Relaxed structures: CaS

In CaS, every S atom was replaced by O, Se or Te. Each began in the structure of CaS, and the atoms and the lattice relaxed within its symmetry.

CaO (Fm-3m), relaxed in revPBE (Quantum ESPRESSO):
{"group": "Fm-3m", "cell": {"a": 4.865}, "sites": [["Ca", "4a", 0, 0, 0], ["O", "4b", 0, 0, 0.5]]}

CaSe (Fm-3m), relaxed in revPBE (Quantum ESPRESSO):
{"group": "Fm-3m", "cell": {"a": 6.018}, "sites": [["Ca", "4a", 0, 0, 0], ["Se", "4b", 0, 0, 0.5]]}

CaTe (Fm-3m), relaxed in revPBE (Quantum ESPRESSO):
{"group": "Fm-3m", "cell": {"a": 6.461}, "sites": [["Ca", "4a", 0, 0, 0], ["Te", "4b", 0, 0, 0.5]]}

CaSe (Fm-3m), held on the lattice of CaS, relaxed in r2SCAN (VASP):
{"group": "Fm-3m", "cell": {"a": 5.705}, "sites": [["Ca", "4a", 0, 0, 0], ["Se", "4b", 0, 0, 0.5]]}

CaSe (Fm-3m), held on the lattice of CaS, relaxed in revPBE (Quantum ESPRESSO):
{"group": "Fm-3m", "cell": {"a": 5.762}, "sites": [["Ca", "4a", 0, 0, 0], ["Se", "4b", 0, 0, 0.5]]}
